Relaxed structures: Cd3Hg2SeTe4

In Cd3Hg2SeTe4, a fraction x of the Hg atoms was replaced by Zn. Every composition used one cell of 20 atoms with 4 of these sites, and the atoms and the lattice relaxed.

Cd3Hg2SeTe4 (Cm), relaxed in PBEsol:
{"group": "Cm", "cell": {"a": 7.849, "b": 4.553, "c": 18.692, "beta": 97.93}, "sites": [["Cd", "2a", 0.1032, 0.5, 0.8099], ["Cd", "2a", 0.2015, 0, 0.6052], ["Cd", "2a", 0.4962, 0.5, 0.9902], ["Hg", "2a", 0.2999, 0.5, 0.4], ["Hg", "2a", 0.3983, 0, 0.1945], ["Se", "2a", 0.4494, 0.5, 0.8478], ["Te", "2a", 0.0526, 0.5, 0.6575], ["Te", "2a", 0.1513, 0, 0.4535], ["Te", "2a", 0.25, 0.5, 0.2485], ["Te", "2a", 0.3476, 0, 0.0429]]}

Cd3Zn2SeTe4 (Cm), relaxed in PBEsol:
{"group": "Cm", "cell": {"a": 7.622, "b": 4.414, "c": 18.234, "beta": 97.94}, "sites": [["Cd", "2a", 0.1028, 0.5, 0.8087], ["Cd", "2a", 0.1978, 0, 0.5934], ["Cd", "2a", 0.4992, 0.5, 0.9986], ["Se", "2a", 0.4513, 0.5, 0.8534], ["Te", "2a", 0.0514, 0.5, 0.6536], ["Te", "2a", 0.1463, 0, 0.4387], ["Te", "2a", 0.2495, 0.5, 0.2481], ["Te", "2a", 0.3527, 0, 0.0583], ["Zn", "2a", 0.2979, 0.5, 0.3938], ["Zn", "2a", 0.4011, 0, 0.2034]]}
